Relaxed structures: CoFe

In CoFe, every Fe atom was replaced by Mn, Cu, Mo or Rh. Each began in the structure of CoFe, and the atoms and the lattice relaxed within its symmetry.

CoMo (P-6m2), spin-polarized, relaxed in PBE (VASP):
{"group": "P-6m2", "cell": {"a": 2.697, "c": 4.212}, "sites": [["Co", "1e", "2/3", "1/3", 0], ["Mo", "1b", 0, 0, 0.5]]}

CoRh (P-6m2), held on the lattice of CoFe, spin-polarized, relaxed in PBE (VASP):
{"group": "P-6m2", "cell": {"a": 2.455, "c": 3.917}, "sites": [["Co", "1e", "2/3", "1/3", 0], ["Rh", "1b", 0, 0, 0.5]]}
